Relaxed structures: WMoSe4

In WMoSe4, one Se atom in 16 (next to 3 Mo) was replaced by Sb or Te. All runs used one cell of 24 atoms, in which the atoms and the lattice relaxed.

Sb substituting for Se (next to 3 Mo) in WMoSe4 (P-6m2), 1 in 16, spin-polarized, relaxed in PBE+D3(BJ) (VASP):
{"group": "P3m1", "cell": {"a": 6.571, "c": 12.785}, "sites": [["Mo", "1c", "2/3", "1/3", 0.4979], ["Mo", "3d", 0.167, 0.334, 0.4959], ["Sb", "1a", 0, 0, 0.6515], ["Se", "1a", 0, 0, 0.3674], ["Se", "1c", "2/3", "1/3", 0.1332], ["Se", "1c", "2/3", "1/3", 0.8689], ["Se", "3d", 0.1665, 0.333, 0.1329], ["Se", "3d", 0.167, 0.3341, 0.8695], ["Se", "3d", 0.5001, 0.0003, 0.6279], ["Se", "3d", 0.5006, 0.0012, 0.3658], ["W", "1a", 0, 0, 0.0008], ["W", "3d", 0.5003, 0.0006, 0.0013]]}

Te substituting for Se (next to 3 Mo) in WMoSe4 (P-6m2), 1 in 16, relaxed in PBE+D3(BJ) (VASP):
{"group": "P3m1", "cell": {"a": 6.582, "c": 12.864}, "sites": [["Mo", "1c", "2/3", "1/3", 0.497], ["Mo", "3d", 0.1686, 0.3373, 0.4963], ["Se", "1a", 0, 0, 0.3689], ["Se", "1c", "2/3", "1/3", 0.1329], ["Se", "1c", "2/3", "1/3", 0.8706], ["Se", "3d", 0.1664, 0.3329, 0.1326], ["Se", "3d", 0.1674, 0.3348, 0.8712], ["Se", "3d", 0.5, 0.0001, 0.627], ["Se", "3d", 0.5006, 0.0013, 0.3663], ["Te", "1a", 0, 0, 0.6432], ["W", "1a", 0, 0, 0.0013], ["W", "3d", 0.5003, 0.0005, 0.002]]}
